Magnetic moments of VNi4Ga (P63mc)

The starting structure is that of MnCu4In (Cmc21), with Mn replaced by V, Cu replaced by Ni, and In replaced by Ga.

VASP relaxed the atoms and the lattice in PBE, with PBE PAW potentials (V_pv, Ni_pv, Ga_d), a 520 eV cutoff, Gaussian smearing of 0.1 eV and 7×7×4 k-points along the computed cell's own vectors. The spins are collinear and spin–orbit coupling is left out, so no moment has an orbital part. An atom's moment is the part within a sphere round it, so the atoms' moments needn't add up to the cell's. In a test, such moments on V to Ni lay typically 0.2 to 0.4 μB from measured ordered moments. In a test, a search of spin orders like the one below ended with antiparallel spins for three in four known antiferromagnets, and with parallel ones for seven in eight ferromagnets.

Computing times, on virtual CPUs of a shared server
Method | k-points | Work | Runs | Total CPU time
PBE (VASP) | 7×7×4 | 1 cell of 12 atoms, relaxed | 6 | 8.7 h
A total includes any relaxation, mostly from another method's geometry, and further runs for band edges, spin states, other properties or references, whose cells and meshes can differ.

A machine-learned potential finds that the relaxed structure, once disturbed, distorts and gains about 28 meV per atom or more. The PBE formation energy is against the pure elements, each relaxed by the same method, and has no fitted corrections. In a test on known compounds, such values lay typically 0.05 eV per atom from measured enthalpies, and over 0.18 in one case of ten. It doesn't show whether the crystal is stable against other compounds.

The crystal is hexagonal (P63mc). Its 12-atom cell in extended XYZ format, in Å:
12
Lattice="2.3428 -4.0578 0 2.3428 4.0578 0 0 0 7.5786" pbc="T T T"
V 2.343 1.353 4.346
V 2.343 -1.353 0.557
Ni 2.343 -2.679 5.667
Ni 3.492 -0.689 5.667
Ni 1.194 -0.689 5.667
Ni 2.343 2.679 1.878
Ni 1.194 0.689 1.878
Ni 3.492 0.689 1.878
Ni 0 0 3.767
Ni 0 0 7.556
Ga 2.343 1.353 7.123
Ga 2.343 -1.353 3.333

Spin moments in μB, in the same order of atoms:
PBE: 0.97 0.97 0.14 0.14 0.14 0.14 0.14 0.14 0.19 0.19 0.00 0.00

Net spin moment of the 12-atom cell: PBE gives 3.36 μB
Formation energy: PBE gives −0.097 eV/atom
Volume: PBE gives 12.01 Å³ per atom

In PBE the state given has parallel spins, and no gap or one of under 0.1 eV. Its spins started with sizes of 2.5 μB on V and 1.5 μB on Ni. The crystal was first relaxed from a start with parallel spins, and two other patterns of signs were then tried at that geometry. The first state is the one given. The nearest other had antiparallel spins that cancel, and lay 11 meV per atom of V above it. An order that wasn't tried may lie lower. The relaxation kept the symmetry of the atoms and their starting spins. Any distortions of under 0.02 Å were then averaged out. The crystal started in the space group Cmc21 and ended in P63mc.